Computed properties of In6PSb5 (C222)

This crystal was modelled from In6PAs5 (C222; itself made from InAs by substitution) by replacing As by Sb.

Method
The geometry is from r2SCAN (our DFT code, 500 eV cutoff) under symmetry constraints. Single-point runs followed with the hybrid HSE06 (VASP). Values from PBEsol (our DFT code) follow a separate relaxation.

Computing times, on virtual CPUs of a shared Intel Xeon server
Method | k-points | One run
r2SCAN (our DFT code) | 5×5×5 | 3.2 min on 2 CPUs
PBEsol (our DFT code) | 5×5×5 | 3.6 min on 1 CPU
HSE06 (VASP) | 3×3×3 | not given
PBE0 (our DFT code) | 3×3×3 | 3.7 min on 2 CPUs
One run is the wall time to compute the 12-atom cell from scratch, at fixed geometry with those k-points, plus any analysis of its bands, orbitals and charges, which differs between methods. Semilocal runs correct the energies, forces and stresses of PBE0 (our DFT code) for a coarse k-mesh, and a single run's time leaves them out.

Spin-orbit coupling is left out of the properties listed below, though the crystal holds Sb. The formation energy's elemental references include orthorhombic P.

Structure
data_In6PSb5
_symmetry_space_group_name_H-M 'C222'
_symmetry_Int_Tables_number 21
_cell_length_a 6.447
_cell_length_b 19.31
_cell_length_c 6.448
_cell_angle_alpha 90
_cell_angle_beta 90
_cell_angle_gamma 90
loop_
_atom_site_label
_atom_site_fract_x
_atom_site_fract_y
_atom_site_fract_z
P1 0 0.5 0
Sb1 0 0.1656 0
Sb2 0 0.338 0.5
Sb3 0 0 0.5
In1 0.2634 0.0777 0.2327
In2 0.25 0.25 0.7408

Stability
At 0 K, r2SCAN finds no imaginary vibration at the zone centre.

Properties
Method | Band gap (eV) | Formation energy (eV/atom) | Volume per atom (Å³) | Bulk modulus (GPa)
r2SCAN | 0.08 | −0.247 | 33.45 | n/a
HSE06 | 0.31 | n/a | n/a | n/a
PBEsol | 0.00 | −0.080 | 32.91 | 46

The r2SCAN gap is so narrow that the bands may be crossed or inverted. PBE0 typically makes a semiconductor's gap 0.5 eV too wide. The hybrid PBE0 in our DFT code disagrees on the band gap, giving 0.91 eV.